Relaxed structures: HfZr2Ag

In HfZr2Ag, every Ag atom was replaced by Cu or Pd. Each began in the structure of HfZr2Ag, and the atoms and the lattice relaxed within its symmetry.

HfZr2Ag (P4/mmm), relaxed in BEEF-vdW (VASP):
{"group": "P4/mmm", "cell": {"a": 3.196, "c": 8.526}, "sites": [["Ag", "1b", 0, 0, 0.5], ["Hf", "1a", 0, 0, 0], ["Zr", "2h", 0.5, 0.5, 0.2548]]}

HfZr2Ag (P4/mmm), relaxed in LDA (GPAW):
{"group": "P4/mmm", "cell": {"a": 3.116, "c": 8.228}, "sites": [["Ag", "1b", 0, 0, 0.5], ["Hf", "1a", 0, 0, 0], ["Zr", "2h", 0.5, 0.5, 0.2589]]}

HfZr2Ag (P4/mmm), relaxed in r2SCAN+D3(BJ) (our DFT code):
{"group": "P4/mmm", "cell": {"a": 3.168, "c": 8.379}, "sites": [["Ag", "1b", 0, 0, 0.5], ["Hf", "1a", 0, 0, 0], ["Zr", "2h", 0.5, 0.5, 0.2588]]}

HfZr2Ag (P4/mmm), relaxed in HISS (our DFT code):
{"group": "P4/mmm", "cell": {"a": 3.201, "c": 8.485}, "sites": [["Ag", "1b", 0, 0, 0.5], ["Hf", "1a", 0, 0, 0], ["Zr", "2h", 0.5, 0.5, 0.2585]]}

HfZr2Ag (P4/mmm), relaxed in HSE06 (our DFT code):
{"group": "P4/mmm", "cell": {"a": 3.197, "c": 8.448}, "sites": [["Ag", "1b", 0, 0, 0.5], ["Hf", "1a", 0, 0, 0], ["Zr", "2h", 0.5, 0.5, 0.258]]}

HfZr2Cu (P4/mmm), relaxed in BEEF-vdW (VASP):
{"group": "P4/mmm", "cell": {"a": 3.185, "c": 7.999}, "sites": [["Cu", "1b", 0, 0, 0.5], ["Hf", "1a", 0, 0, 0], ["Zr", "2h", 0.5, 0.5, 0.2747]]}

HfZr2Cu (P4/mmm), relaxed in LDA (GPAW):
{"group": "P4/mmm", "cell": {"a": 3.102, "c": 7.763}, "sites": [["Cu", "1b", 0, 0, 0.5], ["Hf", "1a", 0, 0, 0], ["Zr", "2h", 0.5, 0.5, 0.2772]]}

HfZr2Cu (P4/mmm), relaxed in r2SCAN+D3(BJ) (our DFT code):
{"group": "P4/mmm", "cell": {"a": 3.152, "c": 7.904}, "sites": [["Cu", "1b", 0, 0, 0.5], ["Hf", "1a", 0, 0, 0], ["Zr", "2h", 0.5, 0.5, 0.2776]]}

HfZr2Cu (P4/mmm), relaxed in HISS (our DFT code):
{"group": "P4/mmm", "cell": {"a": 3.186, "c": 8.037}, "sites": [["Cu", "1b", 0, 0, 0.5], ["Hf", "1a", 0, 0, 0], ["Zr", "2h", 0.5, 0.5, 0.2765]]}

HfZr2Pd (P4/mmm), relaxed in BEEF-vdW (VASP):
{"group": "P4/mmm", "cell": {"a": 3.29, "c": 7.684}, "sites": [["Hf", "1a", 0, 0, 0], ["Pd", "1b", 0, 0, 0.5], ["Zr", "2h", 0.5, 0.5, 0.2691]]}

HfZr2Pd (P4/mmm), relaxed in LDA (GPAW):
{"group": "P4/mmm", "cell": {"a": 3.228, "c": 7.366}, "sites": [["Hf", "1a", 0, 0, 0], ["Pd", "1b", 0, 0, 0.5], ["Zr", "2h", 0.5, 0.5, 0.2708]]}

HfZr2Pd (P4/mmm), relaxed in r2SCAN+D3(BJ) (our DFT code):
{"group": "P4/mmm", "cell": {"a": 3.266, "c": 7.544}, "sites": [["Hf", "1a", 0, 0, 0], ["Pd", "1b", 0, 0, 0.5], ["Zr", "2h", 0.5, 0.5, 0.2713]]}

HfZr2Pd (P4/mmm), relaxed in HISS (our DFT code):
{"group": "P4/mmm", "cell": {"a": 3.229, "c": 7.935}, "sites": [["Hf", "1a", 0, 0, 0], ["Pd", "1b", 0, 0, 0.5], ["Zr", "2h", 0.5, 0.5, 0.2722]]}

HfZr2Pd (P4/mmm), relaxed in HSE06 (our DFT code):
{"group": "P4/mmm", "cell": {"a": 3.24, "c": 7.836}, "sites": [["Hf", "1a", 0, 0, 0], ["Pd", "1b", 0, 0, 0.5], ["Zr", "2h", 0.5, 0.5, 0.2722]]}

HfZr2Cu (P4/mmm), held on the lattice of HfZr2Ag, relaxed in r2SCAN (our DFT code):
{"group": "P4/mmm", "cell": {"a": 3.188, "c": 8.422}, "sites": [["Cu", "1b", 0, 0, 0.5], ["Hf", "1a", 0, 0, 0], ["Zr", "2h", 0.5, 0.5, 0.2756]]}

HfZr2Cu (P4/mmm), held on the lattice of HfZr2Ag, relaxed in PBEsol (our DFT code):
{"group": "P4/mmm", "cell": {"a": 3.148, "c": 8.334}, "sites": [["Cu", "1b", 0, 0, 0.5], ["Hf", "1a", 0, 0, 0], ["Zr", "2h", 0.5, 0.5, 0.2752]]}

HfZr2Cu (P4/mmm), held on the lattice of HfZr2Ag, relaxed in BEEF-vdW (VASP):
{"group": "P4/mmm", "cell": {"a": 3.196, "c": 8.525}, "sites": [["Cu", "1b", 0, 0, 0.5], ["Hf", "1a", 0, 0, 0], ["Zr", "2h", 0.5, 0.5, 0.271]]}

HfZr2Cu (P4/mmm), held on the lattice of HfZr2Ag, relaxed in LDA (GPAW):
{"group": "P4/mmm", "cell": {"a": 3.115, "c": 8.231}, "sites": [["Cu", "1b", 0, 0, 0.5], ["Hf", "1a", 0, 0, 0], ["Zr", "2h", 0.5, 0.5, 0.2757]]}

HfZr2Cu (P4/mmm), held on the lattice of HfZr2Ag, relaxed in r2SCAN+D3(BJ) (our DFT code):
{"group": "P4/mmm", "cell": {"a": 3.168, "c": 8.38}, "sites": [["Cu", "1b", 0, 0, 0.5], ["Hf", "1a", 0, 0, 0], ["Zr", "2h", 0.5, 0.5, 0.2759]]}

HfZr2Cu (P4/mmm), held on the lattice of HfZr2Ag, relaxed in HISS (our DFT code):
{"group": "P4/mmm", "cell": {"a": 3.202, "c": 8.481}, "sites": [["Cu", "1b", 0, 0, 0.5], ["Hf", "1a", 0, 0, 0], ["Zr", "2h", 0.5, 0.5, 0.2727]]}

HfZr2Cu (P4/mmm), held on the lattice of HfZr2Ag, relaxed in HSE06 (our DFT code):
{"group": "P4/mmm", "cell": {"a": 3.197, "c": 8.45}, "sites": [["Cu", "1b", 0, 0, 0.5], ["Hf", "1a", 0, 0, 0], ["Zr", "2h", 0.5, 0.5, 0.2726]]}
